Monoclinic Ba2LuZrO6 from first principles

Ba2LuZrO6 was built from Ba2YZrO6 (C2/m) by replacing Y by Lu.

Structure relaxed by PBEsol in our DFT code. Relaxed separately: the hybrid HSE06 (our DFT code), the machine-learned potential MACE-MPA-0 and r2SCAN (our DFT code).

Computing times, on virtual CPUs of a shared AMD EPYC server
Method | k-points | One run
PBEsol (our DFT code) | 6×6×6 | 25 s on 1 CPU
r2SCAN (our DFT code) | 6×6×6 | 55 s on 1 CPU
MS-B86bl (VASP) | 6×6×6 | not given
HSE06 (our DFT code) | 6×6×6 | 2.6 min on 16 CPUs
MACE-MPA-0 | n/a | 1 s on 1 CPU
One run is the wall time to compute the 10-atom cell from scratch, at fixed geometry with those k-points, plus any analysis of its bands, orbitals and charges, which differs between methods.

HSE06 tends to make a metal's bands too wide and its moments too large, so a GGA is often nearer to measurement. The density of states is a broadened average over interpolated bands, and can be 20% or more from the value at the Fermi level itself.

The crystal is monoclinic (C2/m). Its primitive cell in POSCAR format:
Ba2LuZrO6
1.0
-2.9782 -5.1658 -0.0003
2.9782 -5.1658 -0.0003
0 3.4803 4.8886
O Lu Zr Ba
6 1 1 2
Direct
0.255 0.255 0.2023
0.745 0.745 0.7977
0.7732 0.2823 0.2829
0.2268 0.7177 0.7171
0.7177 0.2268 0.7171
0.2823 0.7732 0.2829
0 0 0
0.5 0.5 0.5
0.25 0.25 0.7473
0.75 0.75 0.2527

Property | PBEsol | HSE06 | MACE-MPA-0 | r2SCAN
Formation energy (eV/atom) | −3.109 | −3.037 | −3.182 | −3.307
Volume per atom (Å³) | 15.04 | 15.51 | 15.84 | 15.36
Bulk modulus (GPa) | 127 | n/a | n/a | n/a
Density of states at E_F (states/eV per atom) | 1.01 | 0.79 | n/a | 1.04
Shear modulus (GPa) | 43 | n/a | n/a | n/a
Debye temperature from elasticity (K) | 335 | n/a | n/a | n/a
Highest phonon at Γ (cm⁻¹) | 715 | n/a | 690 | 725

It has no band gap in PBEsol, and the states at the Fermi level are mainly O p. It has none in HSE06 either.

At 0 K, PBEsol finds no imaginary vibration at the zone centre, though r2SCAN finds almost no stiffness against one strain.